Relaxed structures: MoPO5

In MoPO5, a fraction x of the Mo atoms was replaced by W. Every composition used one cell of 14 atoms with 2 of these sites, and the atoms and the lattice relaxed.

MoWP2O10 (P4mm), spin-polarized, relaxed in PBEsol (VASP):
{"group": "P4mm", "cell": {"a": 6.477, "c": 3.818}, "sites": [["Mo", "1b", 0.5, 0.5, 0.2802], ["O", "1a", 0, 0, 0.224], ["O", "1b", 0.5, 0.5, 0.7789], ["O", "4e", 0, 0.3023, 0.7274], ["O", "4f", 0.1941, 0.5, 0.2724], ["P", "2c", 0, 0.5, 0.497], ["W", "1a", 0, 0, 0.7239]]}
